Relaxed structures: MnTe

Shear strain was applied to MnTe between [11-20] and [0001]. The strain is the decrease of the right angle between them, in hundredths of a radian. Only the atoms relaxed in the strained cells.

MnTe (P63/mmc), +2.25% shear strain between [11-20] and [0001], spin-polarized, relaxed in PBEsol (VASP):
{"group": "C2/c", "cell": {"a": 3.989, "b": 6.908, "c": 6.24, "beta": 91.29}, "sites": [["Mn", "4a", 0, 0, 0], ["Te", "4e", 0, 0.3332, 0.75]]}

MnTe (P63/mmc), +4.5% shear strain between [11-20] and [0001], spin-polarized, relaxed in PBEsol (VASP):
{"group": "C2/c", "cell": {"a": 3.989, "b": 6.908, "c": 6.241, "beta": 92.58}, "sites": [["Mn", "4a", 0, 0, 0], ["Te", "4e", 0, 0.3328, 0.75]]}

MnTe (P63/mmc), +6.75% shear strain between [11-20] and [0001], spin-polarized, relaxed in PBEsol (VASP):
{"group": "C2/c", "cell": {"a": 3.991, "b": 6.908, "c": 6.243, "beta": 93.87}, "sites": [["Mn", "4a", 0, 0, 0], ["Te", "4e", 0, 0.3321, 0.75]]}
